Relaxed structures: HfPtNiZn

In HfPtNiZn, every Zn atom was replaced by Cu, Ga or In. Each began in the structure of HfPtNiZn, and the atoms and the lattice relaxed within its symmetry.

HfPtNiZn (F-43m), relaxed in SOGGA (VASP):
{"group": "F-43m", "cell": {"a": 6.168}, "sites": [["Hf", "4a", 0, 0, 0], ["Ni", "4c", 0.25, 0.25, 0.25], ["Pt", "4d", 0.25, 0.25, 0.75], ["Zn", "4b", 0, 0, 0.5]]}

HfPtNiCu (F-43m), unstable to distortion according to a learned potential, relaxed in PBEsol (our DFT code):
{"group": "F-43m", "cell": {"a": 6.134}, "sites": [["Cu", "4b", 0, 0, 0.5], ["Hf", "4a", 0, 0, 0], ["Ni", "4c", 0.25, 0.25, 0.25], ["Pt", "4d", 0.25, 0.25, 0.75]]}

HfPtNiCu (F-43m), unstable to distortion according to a learned potential, relaxed in SOGGA (VASP):
{"group": "F-43m", "cell": {"a": 6.107}, "sites": [["Cu", "4b", 0, 0, 0.5], ["Hf", "4a", 0, 0, 0], ["Ni", "4c", 0.25, 0.25, 0.25], ["Pt", "4d", 0.25, 0.25, 0.75]]}

HfPtNiCu (F-43m), unstable to distortion according to a learned potential, relaxed in HSE06 (our DFT code):
{"group": "F-43m", "cell": {"a": 6.186}, "sites": [["Cu", "4b", 0, 0, 0.5], ["Hf", "4a", 0, 0, 0], ["Ni", "4c", 0.25, 0.25, 0.25], ["Pt", "4d", 0.25, 0.25, 0.75]]}

HfPtNiGa (F-43m), unstable to distortion according to a learned potential, relaxed in PBEsol (our DFT code):
{"group": "F-43m", "cell": {"a": 6.221}, "sites": [["Ga", "4b", 0, 0, 0.5], ["Hf", "4a", 0, 0, 0], ["Ni", "4c", 0.25, 0.25, 0.25], ["Pt", "4d", 0.25, 0.25, 0.75]]}

HfPtNiGa (F-43m), unstable to distortion according to a learned potential, relaxed in SOGGA (VASP):
{"group": "F-43m", "cell": {"a": 6.196}, "sites": [["Ga", "4b", 0, 0, 0.5], ["Hf", "4a", 0, 0, 0], ["Ni", "4c", 0.25, 0.25, 0.25], ["Pt", "4d", 0.25, 0.25, 0.75]]}

HfPtNiGa (F-43m), unstable to distortion according to a learned potential, relaxed in HSE06 (our DFT code):
{"group": "F-43m", "cell": {"a": 6.255}, "sites": [["Ga", "4b", 0, 0, 0.5], ["Hf", "4a", 0, 0, 0], ["Ni", "4c", 0.25, 0.25, 0.25], ["Pt", "4d", 0.25, 0.25, 0.75]]}

HfPtNiIn (F-43m), relaxed in SOGGA (VASP):
{"group": "F-43m", "cell": {"a": 6.369}, "sites": [["Hf", "4a", 0, 0, 0], ["In", "4b", 0, 0, 0.5], ["Ni", "4c", 0.25, 0.25, 0.25], ["Pt", "4d", 0.25, 0.25, 0.75]]}

HfPtNiIn (F-43m), relaxed in HSE06 (our DFT code):
{"group": "F-43m", "cell": {"a": 6.431}, "sites": [["Hf", "4a", 0, 0, 0], ["In", "4b", 0, 0, 0.5], ["Ni", "4c", 0.25, 0.25, 0.25], ["Pt", "4d", 0.25, 0.25, 0.75]]}
